Relaxed structures: ZrNb3C2N2

Films of ZrNb3C2N2 with (110) faces were cut to different thicknesses. Each has the bulk's composition, and bare surfaces. The in-plane lattice was held at the bulk's, and all atoms relaxed.

The (110) surface of ZrNb3C2N2 (P4/mmm), 4.5 Å film, relaxed in r2SCAN (VASP):
16
Lattice="9.0536 0 0 0 4.4784 0 0 0 15.2273" pbc="T T F"
N 0 0 6.402
C 2.245 2.239 6.437
C 6.809 2.239 6.437
Zr 4.527 2.239 6.49
Nb 2.133 0 6.624
N 4.527 0 6.628
Nb 6.92 0 6.624
Nb 0 2.239 6.629
Nb 0 0 8.599
Nb 2.133 2.239 8.603
N 4.527 2.239 8.6
Nb 6.92 2.239 8.603
Zr 4.527 0 8.738
C 2.245 0 8.79
C 6.809 0 8.79
N 0 2.239 8.826

The (110) surface of ZrNb3C2N2 (P4/mmm), 4.5 Å film, relaxed in PBEsol (Quantum ESPRESSO):
16
Lattice="8.9741 0 0 0 4.4455 0 0 0 15.2273" pbc="T T F"
N 0 0 6.498
C 2.217 2.223 6.455
Zr 4.487 2.223 6.506
C 6.757 2.223 6.455
Nb 2.173 0 6.62
N 4.487 0 6.594
Nb 6.801 0 6.62
Nb 0 2.223 6.628
Nb 0 0 8.6
Nb 2.173 2.223 8.608
N 4.487 2.223 8.633
Nb 6.801 2.223 8.608
Zr 4.487 0 8.721
N 0 2.223 8.729
C 2.217 0 8.772
C 6.757 0 8.772

The (110) surface of ZrNb3C2N2 (P4/mmm), 6.7 Å film, relaxed in r2SCAN (VASP):
24
Lattice="9.0536 0 0 0 4.4784 0 0 0 17.4546" pbc="T T F"
C 2.211 2.239 6.349
C 6.842 2.239 6.349
N 0 0 6.456
N 4.527 0 6.455
Zr 4.527 2.239 6.52
Nb 2.159 0 6.653
Nb 6.895 0 6.653
Nb 0 2.239 6.714
Nb 0 0 8.727
C 2.228 0 8.727
Zr 4.527 0 8.727
C 6.826 0 8.727
N 0 2.239 8.727
Nb 2.283 2.239 8.727
N 4.527 2.239 8.727
Nb 6.77 2.239 8.727
Nb 0 2.239 10.741
Nb 2.159 0 10.802
Nb 6.895 0 10.802
Zr 4.527 2.239 10.934
N 0 0 10.999
N 4.527 0 11
C 2.211 2.239 11.105
C 6.842 2.239 11.105

The (110) surface of ZrNb3C2N2 (P4/mmm), 6.7 Å film, relaxed in PBEsol (Quantum ESPRESSO):
24
Lattice="8.9741 0 0 0 4.4455 0 0 0 17.4546" pbc="T T F"
N 4.487 0 6.432
C 2.189 2.223 6.376
C 6.785 2.223 6.376
N 0 0 6.471
Zr 4.487 2.223 6.552
Nb 2.174 0 6.66
Nb 6.8 0 6.66
Nb 0 2.223 6.72
Nb 0 0 8.727
C 2.211 0 8.727
Zr 4.487 0 8.727
C 6.763 0 8.727
N 0 2.223 8.727
Nb 2.255 2.223 8.727
N 4.487 2.223 8.727
Nb 6.719 2.223 8.727
Nb 0 2.223 10.734
Nb 2.174 0 10.795
Nb 6.8 0 10.795
Zr 4.487 2.223 10.902
N 0 0 10.984
N 4.487 0 11.022
C 2.189 2.223 11.078
C 6.785 2.223 11.078

The (110) surface of ZrNb3C2N2 (P4/mmm), 8.9 Å film, relaxed in r2SCAN (VASP):
32
Lattice="9.0536 0 0 0 4.4784 0 0 0 19.6819" pbc="T T F"
N 0 0 6.384
C 2.214 2.239 6.404
C 6.84 2.239 6.404
N 4.527 0 6.475
Zr 4.527 2.239 6.498
Nb 2.126 0 6.621
Nb 6.928 0 6.621
Nb 0 2.239 6.691
Nb 0 0 8.634
N 4.527 2.239 8.637
C 2.226 0 8.676
Zr 4.527 0 8.74
C 6.828 0 8.676
N 0 2.239 8.791
Nb 2.249 2.239 8.777
Nb 6.805 2.239 8.777
N 0 0 10.891
Nb 2.249 0 10.905
Nb 6.805 0 10.905
Zr 4.527 2.239 10.942
N 4.527 0 11.045
Nb 0 2.239 11.047
C 2.226 2.239 11.006
C 6.828 2.239 11.006
Nb 0 0 12.991
Nb 2.126 2.239 13.061
Nb 6.928 2.239 13.061
Zr 4.527 0 13.184
N 4.527 2.239 13.207
C 2.214 0 13.278
C 6.84 0 13.278
N 0 2.239 13.298

The (110) surface of ZrNb3C2N2 (P4/mmm), 8.9 Å film, relaxed in PBEsol (Quantum ESPRESSO):
32
Lattice="8.9741 0 0 0 4.4455 0 0 0 19.6819" pbc="T T F"
N 0 0 6.447
C 2.195 2.223 6.421
C 6.78 2.223 6.421
N 4.487 0 6.482
Zr 4.487 2.223 6.53
Nb 2.14 0 6.639
Nb 6.834 0 6.639
Nb 0 2.223 6.712
Nb 0 0 8.678
C 2.209 0 8.686
C 6.765 0 8.686
N 4.487 2.223 8.657
Zr 4.487 0 8.753
N 0 2.223 8.786
Nb 2.227 2.223 8.776
Nb 6.747 2.223 8.776
N 0 0 10.896
Nb 2.227 0 10.906
Nb 6.747 0 10.906
Zr 4.487 2.223 10.929
N 4.487 0 11.025
Nb 0 2.223 11.004
C 2.209 2.223 10.996
C 6.765 2.223 10.996
Nb 0 0 12.97
Nb 2.14 2.223 13.043
Nb 6.834 2.223 13.043
Zr 4.487 0 13.152
N 0 2.223 13.235
N 4.487 2.223 13.2
C 2.195 0 13.261
C 6.78 0 13.261

The (110) surface of ZrNb3C2N2 (P4/mmm), 11.1 Å film, relaxed in r2SCAN (VASP):
40
Lattice="9.0536 0 0 0 4.4784 0 0 0 21.9092" pbc="T T F"
N 0 0 6.431
C 2.209 2.239 6.354
C 6.844 2.239 6.354
N 4.527 0 6.474
Zr 4.527 2.239 6.473
Nb 2.127 0 6.625
Nb 6.927 0 6.625
Nb 0 2.239 6.707
N 4.527 2.239 8.639
Nb 0 0 8.7
C 2.236 0 8.71
Zr 4.527 0 8.714
C 6.817 0 8.71
Nb 2.239 2.239 8.748
Nb 6.815 2.239 8.748
N 0 2.239 8.779
N 0 0 10.955
Nb 2.218 0 10.955
N 4.527 0 10.955
Nb 6.836 0 10.955
Nb 0 2.239 10.955
C 2.231 2.239 10.955
Zr 4.527 2.239 10.955
C 6.823 2.239 10.955
N 0 2.239 13.131
Nb 0 0 13.209
C 2.236 0 13.199
Zr 4.527 0 13.195
C 6.817 0 13.199
Nb 2.239 2.239 13.161
Nb 6.815 2.239 13.161
N 4.527 2.239 13.27
Nb 0 2.239 15.202
Nb 2.127 0 15.284
Nb 6.927 0 15.284
N 4.527 0 15.435
Zr 4.527 2.239 15.436
N 0 0 15.478
C 2.209 2.239 15.555
C 6.844 2.239 15.555

The (110) surface of ZrNb3C2N2 (P4/mmm), 11.1 Å film, relaxed in PBEsol (Quantum ESPRESSO):
40
Lattice="8.9741 0 0 0 4.4455 0 0 0 21.9092" pbc="T T F"
C 2.191 2.223 6.392
C 6.783 2.223 6.392
N 0 0 6.482
N 4.487 0 6.478
Zr 4.487 2.223 6.512
Nb 2.137 0 6.651
Nb 6.837 0 6.651
Nb 0 2.223 6.733
Nb 0 0 8.736
C 2.217 0 8.727
Zr 4.487 0 8.727
C 6.757 0 8.727
N 4.487 2.223 8.666
N 0 2.223 8.787
Nb 2.226 2.223 8.758
Nb 6.748 2.223 8.758
N 0 0 10.955
Nb 2.209 0 10.955
N 4.487 0 10.955
Nb 6.765 0 10.955
Nb 0 2.223 10.955
C 2.214 2.223 10.955
Zr 4.487 2.223 10.955
C 6.76 2.223 10.955
N 0 2.223 13.122
Nb 0 0 13.174
C 2.217 0 13.182
Zr 4.487 0 13.182
C 6.757 0 13.182
Nb 2.226 2.223 13.151
N 4.487 2.223 13.244
Nb 6.748 2.223 13.151
Nb 0 2.223 15.176
Nb 2.137 0 15.258
Nb 6.837 0 15.258
N 0 0 15.427
N 4.487 0 15.432
Zr 4.487 2.223 15.397
C 2.191 2.223 15.517
C 6.783 2.223 15.517
